Relaxed structures: NiTa2O6

In NiTa2O6, every Ta atom was replaced by V, Nb or Sb. Each began in the structure of NiTa2O6, and the atoms and the lattice relaxed within its symmetry.

NiV2O6 (Cmmm), spin-polarized, unstable to distortion according to a learned potential, relaxed in PBEsol (VASP) (doubtful):
{"group": "Cmmm", "cell": {"a": 6.274, "b": 6.391, "c": 8.469}, "sites": [["Ni", "4l", 0, 0.5, 0.1663], ["O", "4g", 0.207, 0.5, 0], ["O", "4j", 0, 0.1964, 0.5], ["O", "8n", 0, 0.1959, 0.1716], ["O", "8o", 0.1998, 0.5, 0.3415], ["V", "2a", 0, 0, 0], ["V", "2c", 0, 0.5, 0.5], ["V", "4k", 0, 0, 0.3237]]}

NiNb2O6 (Cmmm), spin-polarized, not the ground state, relaxed in PBEsol (VASP):
{"group": "Cmmm", "cell": {"a": 6.56, "b": 6.617, "c": 9.199}, "sites": [["Nb", "2a", 0, 0, 0], ["Nb", "2c", 0, 0.5, 0.5], ["Nb", "4k", 0, 0, 0.3235], ["Ni", "4l", 0, 0.5, 0.1584], ["O", "4g", 0.2054, 0.5, 0], ["O", "4j", 0, 0.1969, 0.5], ["O", "8n", 0, 0.1957, 0.1712], ["O", "8o", 0.2003, 0.5, 0.3416]]}

NiSb2O6 (Cmmm), spin-polarized, relaxed in PBEsol (VASP):
{"group": "Cmmm", "cell": {"a": 6.498, "b": 6.657, "c": 9.427}, "sites": [["Ni", "4l", 0, 0.5, 0.1587], ["O", "4g", 0.1969, 0.5, 0], ["O", "4j", 0, 0.192, 0.5], ["O", "8n", 0, 0.1966, 0.1688], ["O", "8o", 0.194, 0.5, 0.3374], ["Sb", "2a", 0, 0, 0], ["Sb", "2c", 0, 0.5, 0.5], ["Sb", "4k", 0, 0, 0.3251]]}

NiV2O6 (Cmmm), held on the lattice of NiTa2O6, spin-polarized, relaxed in r2SCAN (VASP):
{"group": "Cmmm", "cell": {"a": 6.594, "b": 6.675, "c": 9.287}, "sites": [["Ni", "4l", 0, 0.5, 0.174], ["O", "4g", 0.2281, 0.5, 0], ["O", "4j", 0, 0.1882, 0.5], ["O", "8n", 0, 0.1814, 0.1833], ["O", "8o", 0.197, 0.5, 0.3541], ["V", "2a", 0, 0, 0], ["V", "2c", 0, 0.5, 0.5], ["V", "4k", 0, 0, 0.3299]]}

NiV2O6 (Cmmm), held on the lattice of NiTa2O6, spin-polarized, relaxed in PBEsol (VASP):
{"group": "Cmmm", "cell": {"a": 6.582, "b": 6.64, "c": 9.231}, "sites": [["Ni", "4l", 0, 0.5, 0.1725], ["O", "4g", 0.2244, 0.5, 0], ["O", "4j", 0, 0.1878, 0.5], ["O", "8n", 0, 0.1846, 0.1822], ["O", "8o", 0.1964, 0.5, 0.3524], ["V", "2a", 0, 0, 0], ["V", "2c", 0, 0.5, 0.5], ["V", "4k", 0, 0, 0.3284]]}
